Relaxed structures from a DFT study of interstitial H in Si (Fd-3m)

They can include metastable forms, forms that only their symmetry keeps from distorting, and reference structures, such as a clean host or a free molecule. Many lattices were held, and may come from another functional.

A supercell with the defect (1 H and 216 Si atoms, charge +1), relaxed in r2SCAN:
217
Lattice="0 0 16.3194 0 -16.3194 0 16.3194 0 0" pbc="T T T"
Si 14.514 -2.275 0.445
Si 0.691 -15.64 0.688
Si 6.118 -15.638 0.68
Si 11.497 -15.577 0.658
Si 3.401 -12.919 0.68
Si 8.819 -12.899 0.676
Si 14.278 -12.907 0.681
Si 0.683 -10.2 0.679
Si 6.117 -10.197 0.678
Si 11.558 -10.197 0.68
Si 3.411 -7.491 0.674
Si 8.839 -7.481 0.68
Si 14.283 -7.488 0.677
Si 0.719 -4.799 0.661
Si 6.121 -4.762 0.679
Si 11.56 -4.771 0.688
Si 3.408 -2.043 0.677
Si 8.828 -2.039 0.681
H 13.6 -1.36 1.36
Si 4.759 -14.277 2.041
Si 15.639 -14.269 2.031
Si 2.041 -11.559 2.04
Si 12.917 -11.552 2.043
Si 7.469 -11.548 2.046
Si 4.763 -8.842 2.042
Si 10.197 -8.839 2.041
Si 15.642 -8.842 2.04
Si 2.061 -6.141 2.044
Si 7.479 -6.12 2.04
Si 12.921 -6.132 2.039
Si 4.762 -3.402 2.04
Si 10.189 -3.399 2.031
Si 2.052 -0.681 2.039
Si 7.472 -0.677 2.043
Si 10.161 -14.241 2.059
Si 15.702 -3.463 2.062
Si 12.685 -0.445 2.275
Si 3.404 -15.637 3.402
Si 8.822 -15.633 3.407
Si 0.683 -12.918 3.401
Si 6.114 -12.915 3.402
Si 11.553 -12.902 3.407
Si 3.399 -10.199 3.4
Si 8.835 -10.194 3.402
Si 14.28 -10.197 3.402
Si 0.681 -7.483 3.4
Si 6.119 -7.479 3.4
Si 11.557 -7.483 3.402
Si 3.403 -4.761 3.399
Si 8.838 -4.763 3.401
Si 14.271 -4.771 3.399
Si 0.691 -2.032 3.399
Si 6.118 -2.04 3.402
Si 14.302 -15.577 3.462
Si 11.497 -2.062 3.462
Si 2.04 -14.279 4.76
Si 7.469 -14.271 4.768
Si 12.901 -14.241 4.798
Si 4.756 -11.557 4.763
Si 15.639 -11.557 4.76
Si 10.192 -11.548 4.768
Si 2.04 -8.84 4.761
Si 7.477 -8.836 4.763
Si 12.919 -8.839 4.762
Si 4.76 -6.12 4.761
Si 10.2 -6.12 4.76
Si 15.641 -6.121 4.762
Si 2.041 -3.401 4.762
Si 7.477 -3.4 4.76
Si 12.928 -3.399 4.771
Si 4.759 -0.679 4.762
Si 10.161 -0.661 4.799
Si 15.639 -0.689 4.771
Si 0.683 -15.638 6.121
Si 6.114 -15.638 6.124
Si 11.553 -15.633 6.138
Si 3.398 -12.918 6.121
Si 8.836 -12.916 6.124
Si 14.283 -12.899 6.141
Si 0.682 -10.2 6.119
Si 6.119 -10.198 6.121
Si 11.558 -10.194 6.124
Si 3.401 -7.481 6.119
Si 8.839 -7.478 6.121
Si 14.279 -7.481 6.12
Si 0.68 -4.76 6.12
Si 6.12 -4.761 6.12
Si 11.558 -4.762 6.121
Si 3.401 -2.04 6.12
Si 8.819 -2.044 6.141
Si 14.278 -2.039 6.132
Si 4.756 -14.277 7.483
Si 10.192 -14.271 7.491
Si 15.639 -14.279 7.482
Si 2.039 -11.559 7.481
Si 7.476 -11.556 7.483
Si 12.914 -11.548 7.491
Si 4.759 -8.839 7.481
Si 10.197 -8.836 7.483
Si 15.64 -8.84 7.479
Si 2.041 -6.121 7.478
Si 7.479 -6.119 7.481
Si 12.92 -6.121 7.481
Si 4.761 -3.4 7.479
Si 10.199 -3.4 7.482
Si 15.642 -3.402 7.483
Si 2.041 -0.68 7.481
Si 7.469 -0.674 7.491
Si 12.917 -0.677 7.487
Si 3.399 -15.639 8.84
Si 8.835 -15.638 8.846
Si 14.28 -15.638 8.842
Si 0.682 -12.92 8.839
Si 6.119 -12.919 8.841
Si 11.558 -12.915 8.846
Si 3.401 -10.201 8.839
Si 8.839 -10.198 8.841
Si 14.282 -10.197 8.842
Si 0.683 -7.483 8.836
Si 6.121 -7.481 8.839
Si 11.559 -7.479 8.84
Si 3.403 -4.763 8.836
Si 8.84 -4.761 8.84
Si 14.28 -4.762 8.839
Si 0.683 -2.041 8.839
Si 6.117 -2.042 8.842
Si 11.558 -2.04 8.842
Si 2.04 -14.278 10.2
Si 7.477 -14.276 10.204
Si 12.919 -14.277 10.2
Si 4.759 -11.559 10.2
Si 10.197 -11.557 10.204
Si 15.64 -11.561 10.199
Si 2.041 -8.841 10.198
Si 7.479 -8.839 10.2
Si 12.918 -8.842 10.197
Si 4.761 -6.121 10.198
Si 10.198 -6.12 10.2
Si 15.641 -6.124 10.194
Si 2.044 -3.402 10.194
Si 7.481 -3.4 10.199
Si 12.919 -3.402 10.197
Si 4.763 -0.678 10.197
Si 10.197 -0.679 10.2
Si 15.642 -0.68 10.197
Si 14.285 -7.491 11.548
Si 0.688 -4.768 11.548
Si 3.411 -2.046 11.548
Si 0.681 -15.64 11.557
Si 6.119 -15.639 11.56
Si 11.557 -15.637 11.556
Si 3.401 -12.921 11.559
Si 8.839 -12.918 11.561
Si 14.279 -12.919 11.559
Si 0.683 -10.204 11.556
Si 6.121 -10.201 11.559
Si 11.559 -10.199 11.561
Si 3.404 -7.483 11.556
Si 8.841 -7.481 11.559
Si 6.124 -4.763 11.556
Si 11.56 -4.76 11.557
Si 8.839 -2.04 11.559
Si 14.283 -2.043 11.552
Si 4.76 -14.278 12.92
Si 10.2 -14.279 12.919
Si 15.641 -14.277 12.918
Si 2.041 -11.561 12.918
Si 7.479 -11.559 12.921
Si 12.92 -11.559 12.919
Si 4.761 -8.841 12.919
Si 10.198 -8.84 12.92
Si 15.641 -8.846 12.915
Si 2.044 -6.124 12.915
Si 7.482 -6.121 12.918
Si 12.916 -6.141 12.899
Si 4.766 -3.402 12.915
Si 10.197 -3.401 12.918
Si 15.646 -3.407 12.902
Si 2.061 -0.676 12.899
Si 7.479 -0.68 12.919
Si 12.921 -0.681 12.907
Si 14.299 -4.799 14.241
Si 0.719 -2.059 14.241
Si 3.403 -15.64 14.279
Si 8.838 -15.638 14.277
Si 14.271 -15.64 14.269
Si 0.68 -12.919 14.279
Si 6.12 -12.92 14.278
Si 11.558 -12.918 14.277
Si 3.403 -10.204 14.276
Si 8.84 -10.2 14.278
Si 14.28 -10.2 14.277
Si 0.688 -7.491 14.271
Si 6.124 -7.483 14.276
Si 11.56 -7.483 14.279
Si 3.411 -4.768 14.271
Si 8.839 -4.76 14.279
Si 6.121 -2.041 14.277
Si 11.56 -2.032 14.269
Si 2.041 -14.277 15.638
Si 7.477 -14.279 15.64
Si 12.928 -14.269 15.64
Si 4.761 -11.561 15.639
Si 10.199 -11.557 15.64
Si 15.642 -11.556 15.637
Si 2.045 -8.846 15.637
Si 7.481 -8.84 15.639
Si 12.919 -8.842 15.637
Si 4.766 -6.124 15.638
Si 10.197 -6.121 15.638
Si 15.646 -6.138 15.633
Si 12.897 -3.462 15.577
Si 2.058 -3.407 15.632
Si 7.476 -3.402 15.637
Si 4.762 -0.68 15.637
Si 10.189 -0.688 15.64
Si 15.702 -0.658 15.577

A supercell with the defect (1 H and 64 Si atoms, charge +1), relaxed in PBEsol with r2SCAN's correction to the forces for the k-mesh:
65
Lattice="0 0 10.8716 0 -10.8716 0 10.8716 0 0" pbc="T T T"
Si 9.055 -2.241 0.475
Si 0.707 -10.179 0.688
Si 6.061 -10.127 0.659
Si 3.392 -7.455 0.672
Si 8.84 -7.464 0.677
Si 0.7 -4.77 0.669
Si 6.131 -4.755 0.683
Si 3.401 -2.036 0.681
H 7.786 -1.609 1.237
Si 10.212 -8.81 2.024
Si 2.046 -6.11 2.044
Si 7.477 -6.116 2.039
Si 4.762 -3.388 2.032
Si 2.051 -0.674 2.043
Si 4.724 -8.795 2.056
Si 10.24 -3.438 2.084
Si 7.274 -0.464 2.249
Si 3.388 -10.18 3.407
Si 8.906 -10.166 3.424
Si 0.686 -7.463 3.402
Si 6.119 -7.468 3.398
Si 3.414 -4.755 3.393
Si 8.819 -4.761 3.405
Si 0.707 -2.032 3.405
Si 6.052 -2.045 3.47
Si 2.033 -8.821 4.766
Si 7.47 -8.836 4.752
Si 4.759 -6.111 4.76
Si 10.19 -6.109 4.759
Si 2.053 -3.403 4.759
Si 7.478 -3.389 4.771
Si 4.713 -0.657 4.803
Si 10.213 -0.696 4.776
Si 0.686 -10.189 6.123
Si 6.116 -10.187 6.122
Si 3.403 -7.471 6.117
Si 8.838 -7.485 6.101
Si 0.691 -4.76 6.109
Si 6.115 -4.754 6.116
Si 3.384 -2.046 6.139
Si 8.84 -2.04 6.123
Si 7.467 -6.139 7.448
Si 4.758 -8.826 7.479
Si 10.192 -8.829 7.474
Si 2.044 -6.112 7.476
Si 4.761 -3.395 7.484
Si 10.203 -3.401 7.466
Si 2.038 -0.674 7.485
Si 7.476 -0.677 7.47
Si 3.412 -10.197 8.833
Si 8.816 -10.177 8.822
Si 0.692 -7.481 8.827
Si 6.113 -7.467 8.834
Si 3.402 -4.754 8.834
Si 8.861 -4.81 8.778
Si 0.689 -2.046 8.829
Si 6.13 -2.035 8.83
Si 7.481 -3.473 10.114
Si 2.053 -8.829 10.186
Si 7.478 -8.812 10.194
Si 4.76 -6.102 10.196
Si 10.205 -6.124 10.186
Si 2.046 -3.393 10.195
Si 4.761 -0.689 10.196
Si 10.229 -0.62 10.158
